Relaxed structures: Sc5InN6

In Sc5InN6, every Sc atom was replaced by Al or Y. Each began in the structure of Sc5InN6, and the atoms and the lattice relaxed within its symmetry.

Sc5InN6 (C2/m), relaxed in PBEsol (VASP):
{"group": "C2/m", "cell": {"a": 5.519, "b": 9.554, "c": 5.517, "beta": 109.54}, "sites": [["In", "2d", 0, 0.5, 0.5], ["N", "4i", 0.2416, 0, 0.7584], ["N", "8j", 0.2429, 0.1723, 0.2458], ["Sc", "2a", 0, 0, 0], ["Sc", "4g", 0, 0.3328, 0], ["Sc", "4h", 0, 0.1671, 0.5]]}

Al5InN6 (C2/m), relaxed in PBEsol (VASP):
{"group": "C2/m", "cell": {"a": 5.107, "b": 8.856, "c": 5.099, "beta": 109.48}, "sites": [["Al", "2a", 0, 0, 0], ["Al", "4g", 0, 0.3315, 0], ["Al", "4h", 0, 0.1679, 0.5], ["In", "2d", 0, 0.5, 0.5], ["N", "4i", 0.2372, 0, 0.7665], ["N", "8j", 0.237, 0.1763, 0.2433]]}

Y5InN6 (C2/m), held on the lattice of Sc5InN6, relaxed in PBEsol (VASP):
{"group": "C2/m", "cell": {"a": 5.519, "b": 9.554, "c": 5.517, "beta": 109.54}, "sites": [["In", "2d", 0, 0.5, 0.5], ["N", "4i", 0.2468, 0, 0.7536], ["N", "8j", 0.2479, 0.1688, 0.2494], ["Y", "2a", 0, 0, 0], ["Y", "4g", 0, 0.3339, 0], ["Y", "4h", 0, 0.1667, 0.5]]}
